Crystal record: TaVCN (Pmn21)

TaVCN was modelled from TaVN2 (Imm2; itself made from TaN by substitution) by making a 1 + 1 superlattice of N and C (010) planes ({0001} on the underlying hexagonal axes).

The geometry is from PBEsol (GPAW, 850 eV cutoff) under symmetry constraints. Values from the machine-learned potential PET-OMat-S follow a separate relaxation.

Computing times, on virtual CPUs of a shared server
Method | k-points | One run
PBEsol (GPAW) | 14×8×7 | 2.5 min on 8 CPUs
revTPSS (VASP) | 14×8×7 | not given
PET-OMat-S | n/a | under 1 s on 1 CPU
One run is the wall time to compute the 8-atom cell from scratch, at fixed geometry with those k-points, plus any analysis of its bands, orbitals and charges, which differs between methods.

The density of states is a broadened average over interpolated bands, and can be 20% or more from the value at the Fermi level itself. The formation energy's elemental references include diamond-cubic C.

The crystal is orthorhombic (Pmn21). Its primitive cell in POSCAR format:
TaVCN
1.0
0 -2.8932 0
-4.9858 0 0
0 0 -5.5149
C N V Ta
2 2 2 2
Direct
0 0.6646 0.744
0.5 0.1646 0.756
0.5 0.1655 0.2445
0 0.6655 0.2555
0 0.0044 0.9965
0.5 0.5044 0.5035
0.5 0.4988 0.0003
0 0.9988 0.4997

Property | Method and value
Formation energy (eV/atom) | PBEsol gives −0.748, PET-OMat-S gives −0.750
Volume per atom (Å³) | PBEsol gives 9.94, PET-OMat-S gives 10.13
Bulk modulus (GPa) | PET-OMat-S gives 301
Density of states within 0.4 eV of E_F (states/eV per atom) | PBEsol gives 0.61

It has no band gap in PBEsol, and the states at the Fermi level are mainly V d and Ta d.

At 0 K, PET-OMat-S finds no imaginary vibration in a supercell of 32 atoms.